Ta4CoIr3Ge4 (Pm)

Ta4CoIr3Ge4 was built from TaCoGe (Pnma) by replacing 75% of the Co by Ir in an ordered pattern.

We optimised the atoms and lattice with plane-wave r2SCAN in VASP, keeping the symmetry. For comparison we relaxed it with PBEsol (Quantum ESPRESSO) and the machine-learned potential PET-OMat-S.

Computing times, on virtual CPUs of a shared Intel Xeon server
Method | k-points | One run
r2SCAN (VASP) | 5×9×5 | not given
r2SCAN (GPAW) | 5×9×5 | 7.3 min on 8 CPUs
PBEsol (Quantum ESPRESSO) | 5×9×5 | not given
PET-OMat-S | n/a | under 1 s on 1 CPU
One run is the wall time to compute the 12-atom cell from scratch, at fixed geometry with those k-points, plus any analysis of its bands, orbitals and charges, which differs between methods.

The properties listed below are for a state with no moment on Co. The density of states is a broadened average over interpolated bands, and can be 20% or more from the value at the Fermi level itself.

The crystal is monoclinic (Pm). Its primitive cell in extended XYZ format, in Å:
12
Lattice="6.4135 0 -0.0021 0 3.8423 0 -0.0026 0 7.3479" pbc="T T T"
Ir 4.126 0.961 0.462
Ir 2.262 2.882 6.848
Ir 5.508 2.882 4.13
Co 0.896 0.961 3.236
Ge 4.918 0.961 2.773
Ge 1.514 2.882 4.478
Ge 4.757 2.882 6.437
Ge 1.648 0.961 1.01
Ta 3.329 0.961 4.967
Ta 3.043 2.882 2.349
Ta 6.259 2.882 1.328
Ta 0.205 0.961 6.057

Property | Method and value
Formation energy (eV/atom) | r2SCAN gives −0.468, PBEsol gives −0.488, PET-OMat-S gives −0.432
Volume per atom (Å³) | r2SCAN gives 15.09, PBEsol gives 14.87, PET-OMat-S gives 15.39
Bulk modulus (GPa) | PET-OMat-S gives 224
Density of states within 0.4 eV of E_F (states/eV per atom) | r2SCAN gives 0.35, PBEsol gives 0.41

It has no band gap in r2SCAN, and the states at the Fermi level are mainly Ta d, Ir d and Co d.

At 0 K, PET-OMat-S finds no imaginary vibration in a supercell of 48 atoms. Its r2SCAN energy of mixing from TaCoGe and TaIrGe in the Pnma structure is +4 meV/atom.